Monoclinic In3TeS2 from first principles

In3TeS2 was derived from InTe (R-3m) by replacing 66.7% of the Te by S in an ordered pattern.

Structure relaxed by r2SCAN+D3(BJ) in our DFT code. Also run on that structure: G0W0@r2SCAN (VASP).

Computing times, on virtual CPUs of a shared AMD EPYC server
Method | k-points | One run
r2SCAN+D3(BJ) (our DFT code) | 4×4×3 | 89 s on 1 CPU
r2SCAN+D3(BJ) (GPAW) | 4×4×3 | not given
r2SCAN+rVV10 (our DFT code) | 4×4×3 | 54 s on 1 CPU
DD-r2SCANH (our DFT code) | 2×2×2 | 1.8 min on 1 CPU
HSE06+D3(BJ) (our DFT code) | 3×3×2 | 1.8 min on 2 CPUs
G0W0@r2SCAN (VASP) | 3×3×2 | not given
evGW@r2SCAN (VASP) | 2×2×2 | not given
One run is the wall time to compute the 12-atom cell from scratch, at fixed geometry with those k-points, plus any analysis of its bands, orbitals and charges, which differs between methods. One run of DD-r2SCANH (our DFT code) leaves out the run for its permittivity. Semilocal runs correct the energies, forces and stresses of HSE06+D3(BJ) (our DFT code) for a coarse k-mesh, and a single run's time leaves them out.

The G0W0@r2SCAN gap is rough, as its basis and k-mesh aren't fully converged. Spin-orbit coupling is left out of the properties listed below, though the crystal holds Te. The formation energy's elemental references include the S8 molecule.

The crystal is monoclinic (C2/m). Its primitive cell in POSCAR format:
In3TeS2
1.0
-6.0156 3.4855 0.099
6.005 3.467 -0.198
-1.8072 -1.0434 -8.5941
In Te S
6 2 4
Direct
0.6667 0.2806 0.8389
0.0118 0.968 0.8391
0.3215 0.6228 0.8391
0.0118 0.0438 0.1609
0.3215 0.6987 0.1609
0.6667 0.3861 0.1611
0.6667 0.0865 0.3344
0.6667 0.5802 0.6656
0.9995 0.7437 0.2894
0.3338 0.4108 0.2894
0.9995 0.2558 0.7106
0.3338 0.923 0.7106

Property | Method and value
Band gap (eV) | r2SCAN+D3(BJ) gives 1.11, G0W0@r2SCAN gives 1.68
Formation energy (eV/atom) | r2SCAN+D3(BJ) gives −0.643
Volume per atom (Å³) | r2SCAN+D3(BJ) gives 30.13

In r2SCAN+D3(BJ) the gap is direct in this ordered cell; the valence edge is mainly S p and Te p. evGW@r2SCAN tends to overestimate gaps. The self-consistent evGW@r2SCAN in the program VASP gives a band gap of 1.83 eV. rVV10 in our DFT code disagrees on the band gap, giving 0.23 eV. LDA in the program VASP disagrees on the band gap, giving 0.49 eV. VdW-DF2 in the program VASP has no result, as it relaxes the crystal to another structure.

At 0 K, r2SCAN+D3(BJ) finds no imaginary vibration at the zone centre. Its r2SCAN+D3(BJ) energy of mixing from InTe and InS in the R-3m structure is +13 meV/atom.